Relaxed structures: Mo2S3Se

The S and Se atoms of Mo2S3Se were arranged in different patterns on the sites that they share. All patterns used one cell of 12 atoms with 8 of these sites, and the atoms and the lattice relaxed.

Mo2S3Se (Pmm2), relaxed in rev-vdW-DF2 (CP2K):
{"group": "Pmm2", "cell": {"a": 3.221, "b": 12.618, "c": 5.575}, "sites": [["Mo", "1a", 0, 0, 0.6718], ["Mo", "1b", 0, 0.5, 0.3342], ["Mo", "1c", 0.5, 0, 0.1604], ["Mo", "1d", 0.5, 0.5, 0.8335], ["S", "2g", 0, 0.3756, 0.6677], ["S", "2h", 0.5, 0.1248, 0.8324], ["S", "2h", 0.5, 0.3759, 0.1668], ["Se", "2g", 0, 0.136, 0.3333]]}

Mo2S3Se (Pmn21), relaxed in PBE+D3(BJ) (GPAW):
{"group": "Pmn2_1", "cell": {"a": 3.179, "b": 5.501, "c": 12.256}, "sites": [["Mo", "2a", 0, 0.0872, 0.9972], ["Mo", "2a", 0, 0.4184, 0.4976], ["S", "2a", 0, 0.0833, 0.3723], ["S", "2a", 0, 0.4175, 0.1246], ["S", "2a", 0, 0.4189, 0.8697], ["Se", "2a", 0, 0.0821, 0.6377]]}

Mo2S3Se (Pmn21), relaxed in rev-vdW-DF2 (CP2K):
{"group": "Pmn2_1", "cell": {"a": 3.221, "b": 5.574, "c": 12.612}, "sites": [["Mo", "2a", 0, 0.0877, 0.9973], ["Mo", "2a", 0, 0.4183, 0.4975], ["S", "2a", 0, 0.0829, 0.3751], ["S", "2a", 0, 0.4178, 0.1217], ["S", "2a", 0, 0.4191, 0.8723], ["Se", "2a", 0, 0.0818, 0.6351]]}

Mo2S3Se (Pmc21), relaxed in PBE+D3(BJ) (GPAW):
{"group": "Pmc2_1", "cell": {"a": 3.179, "b": 5.501, "c": 12.264}, "sites": [["Mo", "2a", 0, 0.3303, 0.0023], ["Mo", "2b", 0.5, 0.1649, 0.5022], ["S", "2a", 0, 0.3337, 0.6276], ["S", "2b", 0.5, 0.1658, 0.1296], ["S", "2b", 0.5, 0.1662, 0.8753], ["Se", "2a", 0, 0.3343, 0.362]]}

Mo2S3Se (Pmc21), relaxed in rev-vdW-DF2 (CP2K):
{"group": "Pmc2_1", "cell": {"a": 3.221, "b": 5.574, "c": 12.623}, "sites": [["Mo", "2a", 0, 0.33, 0.0023], ["Mo", "2b", 0.5, 0.1647, 0.5022], ["S", "2a", 0, 0.3337, 0.6248], ["S", "2b", 0.5, 0.1658, 0.1269], ["S", "2b", 0.5, 0.1661, 0.8782], ["Se", "2a", 0, 0.3343, 0.3646]]}

Mo2S3Se (P21/m), relaxed in PBE+D3(BJ) (GPAW):
{"group": "P2_1/m", "cell": {"a": 5.502, "b": 3.179, "c": 12.282, "beta": 90.46}, "sites": [["Mo", "2e", 0.0762, 0.75, 0.256], ["Mo", "2e", 0.4183, 0.75, 0.7442], ["S", "2e", 0.0852, 0.75, 0.6167], ["S", "2e", 0.0893, 0.75, 0.8709], ["S", "2e", 0.4144, 0.75, 0.381], ["Se", "2e", 0.4088, 0.75, 0.1161]]}

Mo2S3Se (P21/m), relaxed in rev-vdW-DF2 (CP2K):
{"group": "P2_1/m", "cell": {"a": 5.575, "b": 3.221, "c": 12.648, "beta": 90.56}, "sites": [["Mo", "2e", 0.0753, 0.75, 0.2572], ["Mo", "2e", 0.4187, 0.75, 0.743], ["S", "2e", 0.0855, 0.75, 0.6182], ["S", "2e", 0.0907, 0.75, 0.8667], ["S", "2e", 0.4143, 0.75, 0.3793], ["Se", "2e", 0.4077, 0.75, 0.1199]]}
